Crystal record: CaCdAlSi2 (P3m1)

CaCdAlSi2 was derived from SrCdAlSi2 (P3m1; itself made from SrAl2Si2 by substitution) by replacing Sr by Ca.

Method
We optimised the atoms and lattice with plane-wave PBE in VASP, keeping the symmetry. For comparison we relaxed it with the machine-learned potential MACE-MPA-0.

Computing times, on virtual CPUs of a shared server
Method | k-points | One run
PBE (VASP) | 9×9×5 | 1.7 min on 1 CPU
revTPSS (VASP) | 9×9×5 | 10 min on 1 CPU
MACE-MPA-0 | n/a | under 1 s on 1 CPU
One run is the wall time to compute the 5-atom cell from scratch, at fixed geometry with those k-points, plus any analysis of its bands, orbitals and charges, which differs between methods.

The density of states is a broadened average over interpolated bands, and can be 20% or more from the value at the Fermi level itself.

Structure
data_CaCdAlSi2
_symmetry_space_group_name_H-M 'P3m1'
_symmetry_Int_Tables_number 156
_cell_length_a 4.259
_cell_length_b 4.259
_cell_length_c 7.211
_cell_angle_alpha 90
_cell_angle_beta 90
_cell_angle_gamma 120
loop_
_atom_site_label
_atom_site_fract_x
_atom_site_fract_y
_atom_site_fract_z
Al1 0.3333 0.6667 0.369
Si1 0.3333 0.6667 0.7438
Si2 0 0 0.255
Ca1 0.6667 0.3333 0.0001
Cd1 0 0 0.6321

Properties
Property | PBE | MACE-MPA-0
Formation energy (eV/atom) | −0.120 | −0.150
Volume per atom (Å³) | 22.65 | 22.61
Bulk modulus (GPa) | n/a | 49
Density of states at E_F (states/eV per atom) | 0.39 | n/a

It has no band gap in PBE.

Stability
At 0 K, MACE-MPA-0 finds no imaginary vibration in a supercell of 20 atoms.